Relaxed structures: Mn3Ru3In2C2

Shear strain was applied to Mn3Ru3In2C2 between [001] and [110]. The strain is the decrease of the right angle between them, in hundredths of a radian. Only the atoms relaxed in the strained cells.

Mn3Ru3In2C2 (P4mm), +1.2% shear strain between [001] and [110], spin-polarized, relaxed in PBEsol (GPAW):
{"group": "Cm", "cell": {"a": 5.682, "b": 5.682, "c": 7.897, "beta": 90.69}, "sites": [["C", "2a", 0.0006, 0.5, 0.7461], ["C", "2a", 0.4994, 0, 0.2316], ["In", "2a", 0.0007, 0, 0.9937], ["In", "2a", 0.4993, 0.5, 0.4979], ["Mn", "2a", 0.0008, 0.5, 0.9935], ["Mn", "4b", 0.2496, 0.2502, 0.2406], ["Ru", "2a", 0.4991, 0, 0.4818], ["Ru", "4b", 0.2504, 0.2498, 0.7488]]}

Mn3Ru3In2C2 (P4mm), +2.4% shear strain between [001] and [110], spin-polarized, relaxed in PBEsol (GPAW):
{"group": "Cm", "cell": {"a": 5.682, "b": 5.682, "c": 7.897, "beta": 91.38}, "sites": [["C", "2a", 0.0011, 0.5, 0.7684], ["C", "2a", 0.4987, 0, 0.2539], ["In", "2a", 0.0014, 0, 0.5021], ["In", "2a", 0.4987, 0.5, 0.0063], ["Mn", "2a", 0.4984, 0, 0.0065], ["Mn", "4b", 0.2509, 0.2496, 0.7594], ["Ru", "2a", 0.0018, 0.5, 0.5181], ["Ru", "4b", 0.2491, 0.2503, 0.2513]]}

Mn3Ru3In2C2 (P4mm), +3.6% shear strain between [001] and [110], spin-polarized, relaxed in PBEsol (GPAW):
{"group": "Cm", "cell": {"a": 5.683, "b": 5.682, "c": 7.898, "beta": 92.06}, "sites": [["C", "2a", 0.0018, 0.5, 0.7683], ["C", "2a", 0.4979, 0, 0.2538], ["In", "2a", 0.0022, 0, 0.5022], ["In", "2a", 0.498, 0.5, 0.0064], ["Mn", "2a", 0.4976, 0, 0.0064], ["Mn", "4b", 0.2514, 0.2494, 0.7593], ["Ru", "2a", 0.0027, 0.5, 0.518], ["Ru", "4b", 0.2485, 0.2505, 0.2514]]}
